Crystal record: HfTa3Si2C6 (P3m1)

HfTa3Si2C6 was derived from TiMo3Si2C6 (P3m1; itself made from SiC by substitution) by replacing Mo by Ta, then replacing Ti by Hf.

We optimised the atoms and lattice with plane-wave r2SCAN in VASP, keeping the symmetry. We then ran the hybrid HSE06 (VASP) on the result. For comparison we relaxed it with PBEsol (VASP) and the machine-learned potential PET-OMAD-S.

Computing times, on virtual CPUs of a shared Intel Xeon server
Method | k-points | One run
r2SCAN (VASP) | 10×10×2 | not given
r2SCAN (GPAW) | 10×10×2 | 7.3 min on 8 CPUs
PBEsol (VASP) | 10×10×2 | not given
MS-PBEl (VASP) | 10×10×2 | not given
LAK (VASP) | 10×10×2 | not given
HSE06 (VASP) | 10×10×2 | not given
HSEsol (VASP) | 10×10×2 | not given
PET-OMAD-S | n/a | under 1 s on 1 CPU
One run is the wall time to compute the 12-atom cell from scratch, at fixed geometry with those k-points, plus any analysis of its bands, orbitals and charges, which differs between methods. HSE06 (VASP) takes its exact exchange from every second k-point along each axis. HSEsol (VASP) takes its exact exchange from every second k-point along each axis.

The formation energy's elemental references include diamond-cubic C. HSE06 tends to make a metal's bands too wide and its moments too large, so a GGA is often nearer to measurement. The density of states is a broadened average over interpolated bands, and can be 20% or more from the value at the Fermi level itself. The k-mesh alone can make changes of about 3% in the density of states, so its trend here is hardly resolved.

The crystal is trigonal (P3m1). Its primitive cell in extended XYZ format, in Å:
12
Lattice="3.3145 0 0 -1.6573 2.8705 0 0 0 16.6163" pbc="T T T"
C 0 0 14.708
C 0 0 6.085
C 0 1.914 11.852
C 1.657 0.957 3.614
C 1.657 0.957 8.955
C 0 1.914 0.513
Si 1.657 0.957 5.505
Si 0 0 16.591
Hf 0 1.914 2.763
Ta 0 1.914 13.895
Ta 1.657 0.957 11.062
Ta 0 0 8.245

Property | r2SCAN | HSE06 | PBEsol | PET-OMAD-S
Formation energy (eV/atom) | −0.133 | n/a | 0.016 | 0.011
Volume per atom (Å³) | 13.17 | n/a | 13.02 | 13.06
Bulk modulus (GPa) | n/a | n/a | n/a | 199
Density of states within 0.4 eV of E_F (states/eV per atom) | 0.23 | 0.18 | 0.26 | n/a

It has no band gap in r2SCAN, and the states at the Fermi level are mainly Ta d. It has none in HSE06 or HSEsol either.

At 0 K, PET-OMAD-S finds no imaginary vibration in a supercell of 48 atoms.